Computed properties of Ta5NbHgSn (Pmm2)

This crystal was modelled from Nb6InSn (Pm-3; itself made from Nb3Sn by substitution) by replacing In by Hg, then replacing 83.3% of the Nb by Ta in an ordered pattern.

VASP relaxed the cell in PBE, with PBE PAW potentials (Nb_sv, Sn_d, Ta_pv, Hg), a 450 eV cutoff, Gaussian smearing of 0.1 eV. A copy was also relaxed with the machine-learned potential SevenNet-l3i5.

Computing times, on virtual CPUs of a shared server
Method | k-points | One run
PBE (VASP) | 7×7×7 | 3.8 min on 1 CPU
SevenNet-l3i5 | n/a | under 1 s on 1 CPU
One run is the wall time to compute the 8-atom cell from scratch, at fixed geometry with those k-points, plus any analysis of its bands, orbitals and charges, which differs between methods.

The density of states is a broadened average over interpolated bands, and can be 20% or more from the value at the Fermi level itself. The orbitals' densities at the program's own Fermi level add up to more than the PBE density of states. Two such values in three are over 10% too low, and some by half.

The crystal is orthorhombic (Pmm2). Its primitive cell in extended XYZ format, in Å:
8
Lattice="5.2804 0 0 0 0 5.3313 0 -5.3249 0" pbc="T T T"
Ta 1.325 0 2.666
Ta 0.011 -2.662 1.326
Ta 0.011 -2.662 4.005
Ta 2.628 -1.344 0
Ta 2.628 -3.981 0
Nb 3.957 0 2.666
Hg 5.269 0 0
Sn 2.653 -2.662 2.666

At 0 K, SevenNet-l3i5 finds no imaginary vibration in a supercell of 64 atoms. In PBE it is unstable against its elements.

Method | Formation energy (eV/atom) | Volume per atom (Å³) | Bulk modulus (GPa) | Density of states within 0.4 eV of E_F (states/eV per atom)
PBE | 0.110 | 18.74 | n/a | 1.20
SevenNet-l3i5 | 0.051 | 18.87 | 182 | n/a

It has no band gap in PBE, and the states at the Fermi level are mainly Ta d.